SrPdFeSb2 (F222)

This crystal was derived from SrPdFeAs2 (I-4m2) by replacing As by Sb.

Method
GPAW relaxed the cell in PBEsol, with GPAW's PBE PAW data sets, plane waves to 550 eV, Gaussian smearing of 0.1 eV. That geometry also served for r2SCAN (VASP). A copy was also relaxed with the machine-learned potential PET-OMat-S.

Computing times, on virtual CPUs of a shared Intel Xeon server
Method | k-points | One run
PBEsol (GPAW) | 6×5×6 | 6.3 min on 8 CPUs
r2SCAN (VASP) | 6×5×6 | not given
PET-OMat-S | n/a | under 1 s on 1 CPU
PBEsol+DMFT (w2dynamics) | 8×8×8 | not given
One run is the wall time to compute the 10-atom cell from scratch, at fixed geometry with those k-points, plus any analysis of its bands, orbitals and charges, which differs between methods. DMFT's k-points and times are for primitive cells, which can have fewer atoms, and one run covers its bands and all the iterations of its loop.

To within 0.02 Å, the relaxed crystal has the higher symmetry I-4m2. In a test of crystals so near a higher symmetry, about one in twenty had stopped over 1 meV per atom short of its minimum. The density of states is a broadened average over interpolated bands, and can be 20% or more from the value at the Fermi level itself. Bulk SrPdFeSb2 was computed with one antiparallel order, which can lower its symmetry. At its relaxed geometry under PBEsol, the parallel order ends about 75 meV per magnetic atom higher, and no other order was tried.

Properties
Property | Method and value
Formation energy (eV/atom) | PBEsol gives −0.495, PET-OMat-S gives −0.454
Volume per atom (Å³) | PBEsol gives 22.50, PET-OMat-S gives 23.53
Bulk modulus (GPa) | PET-OMat-S gives 48
Density of states within 0.4 eV of E_F (states/eV per atom) | PBEsol gives 0.59, r2SCAN gives 0.45

It has no band gap in PBEsol, and the states at the Fermi level are mainly Fe d. Dynamical mean-field theory (PBEsol+DMFT in w2dynamics; U = 6.6 eV and J = 0.82 eV on Fe d; U = 5.1 eV and J = 0.7 eV on Pd d; a static U of 2 eV on Sb p) describes the paramagnet at 600 K. Such results depend on U and J, and some true Mott insulators stay metals. The paramagnet is a bad metal, in which d electrons of Fe scatter too strongly to form quasiparticles, so it has no mass enhancement. It has unscreened d moments of up to 2.2 μB.

Stability
At 0 K, PET-OMat-S finds no imaginary vibration in a supercell of 80 atoms.

Structure
{"space_group": "F222 (No. 22)", "abc_angstrom": [6.332, 6.335, 11.221], "angles": [90, 90, 90], "sites": [["Fe", "4d", 0.25, 0.25, 0.75], ["Sb", "8g", 0, 0, 0.3667], ["Sr", "4a", 0, 0, 0], ["Pd", "4c", 0.25, 0.25, 0.25]]}